Relaxed structures: LiMg14SbO16

Biaxial strain was applied to LiMg14SbO16 in the (110) plane. Positive strain is tensile. Indices refer to the conventional cell of the ordered crystal (P4/mmm). The atoms and the rest of the lattice relaxed, so that the only stress is the imposed one.

LiMg14SbO16 (P4/mmm), -1.5% biaxial strain in the (110) plane, relaxed in PBEsol (VASP):
{"group": "Cmmm", "cell": {"a": 11.913, "b": 12.193, "c": 4.218}, "sites": [["Li", "2a", 0, 0, 0], ["Mg", "4e", 0.25, 0.25, 0], ["Mg", "4g", 0.2382, 0, 0], ["Mg", "4i", 0, 0.2388, 0], ["Mg", "8q", 0.1207, 0.1206, 0.5], ["Mg", "8q", 0.132, 0.3674, 0.5], ["O", "2c", 0, 0.5, 0.5], ["O", "2d", 0, 0, 0.5], ["O", "4f", 0.25, 0.25, 0.5], ["O", "4h", 0.2471, 0.5, 0.5], ["O", "4j", 0, 0.252, 0.5], ["O", "8p", 0.1283, 0.1281, 0], ["O", "8p", 0.1304, 0.3683, 0], ["Sb", "2b", 0, 0.5, 0]]}

LiMg14SbO16 (P4/mmm), -0.75% biaxial strain in the (110) plane, relaxed in PBEsol (VASP):
{"group": "Cmmm", "cell": {"a": 12.003, "b": 12.142, "c": 4.25}, "sites": [["Li", "2a", 0, 0, 0], ["Mg", "4e", 0.25, 0.25, 0], ["Mg", "4g", 0.2382, 0, 0], ["Mg", "4i", 0, 0.2385, 0], ["Mg", "8q", 0.1207, 0.1206, 0.5], ["Mg", "8q", 0.1321, 0.3676, 0.5], ["O", "2c", 0, 0.5, 0.5], ["O", "2d", 0, 0, 0.5], ["O", "4f", 0.25, 0.25, 0.5], ["O", "4h", 0.2474, 0.5, 0.5], ["O", "4j", 0, 0.2521, 0.5], ["O", "8p", 0.1283, 0.1283, 0], ["O", "8p", 0.1307, 0.3687, 0], ["Sb", "2b", 0, 0.5, 0]]}

LiMg14SbO16 (P4/mmm), +0.75% biaxial strain in the (110) plane, relaxed in PBEsol (VASP):
{"group": "Cmmm", "cell": {"a": 12.049, "b": 12.185, "c": 4.314}, "sites": [["Li", "2a", 0, 0, 0], ["Mg", "4e", 0.25, 0.25, 0], ["Mg", "4g", 0.238, 0, 0], ["Mg", "4i", 0, 0.2383, 0], ["Mg", "8q", 0.1208, 0.1207, 0.5], ["Mg", "8q", 0.132, 0.3677, 0.5], ["O", "2c", 0, 0.5, 0.5], ["O", "2d", 0, 0, 0.5], ["O", "4f", 0.25, 0.25, 0.5], ["O", "4h", 0.2477, 0.5, 0.5], ["O", "4j", 0, 0.2519, 0.5], ["O", "8p", 0.1285, 0.1284, 0], ["O", "8p", 0.1305, 0.3689, 0], ["Sb", "2b", 0, 0.5, 0]]}

LiMg14SbO16 (P4/mmm), +1.5% biaxial strain in the (110) plane, relaxed in PBEsol (VASP):
{"group": "Cmmm", "cell": {"a": 12.007, "b": 12.275, "c": 4.346}, "sites": [["Li", "2a", 0, 0, 0], ["Mg", "4e", 0.25, 0.25, 0], ["Mg", "4g", 0.2377, 0, 0], ["Mg", "4i", 0, 0.2383, 0], ["Mg", "8q", 0.1209, 0.1207, 0.5], ["Mg", "8q", 0.1318, 0.3676, 0.5], ["O", "2c", 0, 0.5, 0.5], ["O", "2d", 0, 0, 0.5], ["O", "4f", 0.25, 0.25, 0.5], ["O", "4h", 0.2477, 0.5, 0.5], ["O", "4j", 0, 0.2516, 0.5], ["O", "8p", 0.1286, 0.1285, 0], ["O", "8p", 0.1301, 0.3687, 0], ["Sb", "2b", 0, 0.5, 0]]}

LiMg14SbO16 (P4/mmm), +1.5% biaxial strain in the (110) plane, other dimensions held, relaxed in PBEsol (VASP):
{"group": "Cmmm", "cell": {"a": 12.094, "b": 12.275, "c": 4.346}, "sites": [["Li", "2a", 0, 0, 0], ["Mg", "4e", 0.25, 0.25, 0], ["Mg", "4g", 0.2377, 0, 0], ["Mg", "4i", 0, 0.2381, 0], ["Mg", "8q", 0.1208, 0.1207, 0.5], ["Mg", "8q", 0.132, 0.3675, 0.5], ["O", "2c", 0, 0.5, 0.5], ["O", "2d", 0, 0, 0.5], ["O", "4f", 0.25, 0.25, 0.5], ["O", "4h", 0.2479, 0.5, 0.5], ["O", "4j", 0, 0.2516, 0.5], ["O", "8p", 0.1287, 0.1286, 0], ["O", "8p", 0.1302, 0.3689, 0], ["Sb", "2b", 0, 0.5, 0]]}
